Computed properties of Ta2W3Mo2 (R-3m)

The starting structure is a calculated one from the Alexandria database (agm005552963).

How was it computed?
r2SCAN: meta-GGA DFT (our DFT code), gave the structure
HSE06: hybrid DFT (our DFT code), relaxed for itself
PBEsol: plane-wave DFT (our DFT code), relaxed for itself
PET-MAD-S 1.6: machine-learned potential, relaxed for itself

Computing times, on virtual CPUs of a shared AMD EPYC server
Method | k-points | One run
r2SCAN (our DFT code) | 11×11×11 | 93 s on 1 CPU
r2SCAN (VASP) | 11×11×11 | not given
PBEsol (our DFT code) | 11×11×11 | 56 s on 1 CPU
TASK (VASP) | 11×11×11 | not given
r2SCAN+SOC (our DFT code) | 11×11×11 | 2 min on 2 CPUs
HSE06 (our DFT code) | 9×9×9 | 51 s on 12 CPUs
HSE12s (our DFT code) | 9×9×9 | 51 s on 12 CPUs
PET-MAD-S 1.6 | n/a | under 1 s on 1 CPU
PBEsol+DMFT (w2dynamics) | 10×10×10 | not given
One run is the wall time to compute the 7-atom cell from scratch, at fixed geometry with those k-points, plus any analysis of its bands, orbitals and charges, which differs between methods. DMFT's k-points and times are for primitive cells, which can have fewer atoms, and one run covers its bands and all the iterations of its loop.

HSE06 tends to make a metal's bands too wide and its moments too large, so a GGA is often nearer to measurement. The density of states is a broadened average over interpolated bands, and can be 20% or more from the value at the Fermi level itself.

Where are the atoms?
The crystal is trigonal (R-3m). Its primitive cell in POSCAR format:
Ta2W3Mo2
1.0
-2.2533 3.9028 0
-2.2533 -3.9028 0
2.2533 -1.301 6.4874
Mo Ta W
2 2 3
Direct
0.5708 0.2854 0.8563
0.4292 0.7146 0.1437
0.8533 0.4266 0.2799
0.1467 0.5734 0.7201
0 0 0
0.2896 0.1448 0.4343
0.7104 0.8552 0.5657

What does the calculation predict?
Property | r2SCAN | HSE06 | PBEsol | PET-MAD-S 1.6
Formation energy (eV/atom) | −0.130 | −0.144 | −0.127 | −0.108
Volume per atom (Å³) | 16.30 | 16.19 | 16.03 | 16.39
Bulk modulus (GPa) | n/a | n/a | 280 | 200
Density of states at E_F (states/eV per atom) | 0.39 | 0.31 | 0.42 | n/a
Shear modulus (GPa) | n/a | n/a | 125 | 97
Debye temperature from elasticity (K) | n/a | n/a | 364 | 321
Highest phonon at Γ (cm⁻¹) | n/a | n/a | 247 | 217

It has no band gap in r2SCAN, and the states at the Fermi level are mainly W d, Ta d and Mo d. It has none in HSE06 or HSE12s either. Dynamical mean-field theory (PBEsol+DMFT in w2dynamics; U = 3.2 eV and J = 0.53 eV on Mo d) describes the paramagnet at 600 K. Such results depend on U and J. The paramagnet is a Fermi liquid. It has a mass enhancement of 1.0 and no large unscreened d moment.

What is known of its stability?
At 0 K, PBEsol finds no imaginary vibration at the zone centre.